Relaxed structures: Ag3AsO3

In Ag3AsO3, a fraction x of the As atoms was replaced by P. Every composition used one cell of 14 atoms with 2 of these sites, and the atoms and the lattice relaxed.

Ag3AsO3 (R3c), relaxed in r2SCAN+D4 (VASP):
{"group": "R3c", "cell": {"a": 8.015, "c": 10.525}, "sites": [["Ag", "18b", 0.1271, 0.459, 0.3321], ["As", "6a", 0, 0, 0.3887], ["O", "18b", 0.1085, 0.5523, 0.1322]]}

Ag3AsO3 (R3c), relaxed in WC (SIESTA):
{"group": "R3c", "cell": {"a": 8.013, "c": 10.515}, "sites": [["Ag", "18b", 0.1261, 0.4541, 0.3303], ["As", "6a", 0, 0, 0.3863], ["O", "18b", 0.1037, 0.5509, 0.6348]]}

Ag6AsPO6 (R3), relaxed in PBEsol (GPAW):
{"group": "R3", "cell": {"a": 8.019, "c": 10.226}, "sites": [["Ag", "9b", 0.0042, 0.206, 0.6663], ["Ag", "9b", 0.1345, 0.6678, 0.8404], ["As", "3a", 0, 0, 0.8868], ["O", "9b", 0.1046, 0.8934, 0.4545], ["O", "9b", 0.1064, 0.5477, 0.6334], ["P", "3a", 0, 0, 0.393]]}

Ag6AsPO6 (R3), relaxed in r2SCAN+D4 (VASP):
{"group": "R3", "cell": {"a": 8.011, "c": 10.314}, "sites": [["Ag", "9b", 0.0107, 0.8051, 0.1751], ["Ag", "9b", 0.0144, 0.2121, 0.6682], ["As", "3a", 0, 0, 0.8876], ["O", "9b", 0.1002, 0.8909, 0.4533], ["O", "9b", 0.1053, 0.2251, 0.9637], ["P", "3a", 0, 0, 0.3954]]}

Ag6AsPO6 (R3), relaxed in WC (SIESTA):
{"group": "R3", "cell": {"a": 8.027, "c": 10.251}, "sites": [["Ag", "9b", 0.0056, 0.8006, 0.1747], ["Ag", "9b", 0.0121, 0.2133, 0.666], ["As", "3a", 0, 0, 0.8861], ["O", "9b", 0.1001, 0.8878, 0.4539], ["O", "9b", 0.1043, 0.5448, 0.634], ["P", "3a", 0, 0, 0.392]]}

Ag3PO3 (R3c), relaxed in r2SCAN (VASP):
{"group": "R3c", "cell": {"a": 8.004, "c": 10.293}, "sites": [["Ag", "18b", 0.0214, 0.2106, 0.6783], ["O", "18b", 0.0833, 0.2084, 0.9505], ["P", "6a", 0, 0, 0.3954]]}

Ag3PO3 (R3c), relaxed in r2SCAN+D4 (VASP):
{"group": "R3c", "cell": {"a": 7.955, "c": 10.239}, "sites": [["Ag", "18b", 0.0246, 0.2123, 0.6782], ["O", "18b", 0.0863, 0.2096, 0.9508], ["P", "6a", 0, 0, 0.3948]]}

Ag3PO3 (R3c), relaxed in WC (SIESTA):
{"group": "R3c", "cell": {"a": 7.977, "c": 10.123}, "sites": [["Ag", "18b", 0.0231, 0.2131, 0.6772], ["O", "18b", 0.0931, 0.213, 0.9528], ["P", "6a", 0, 0, 0.3921]]}
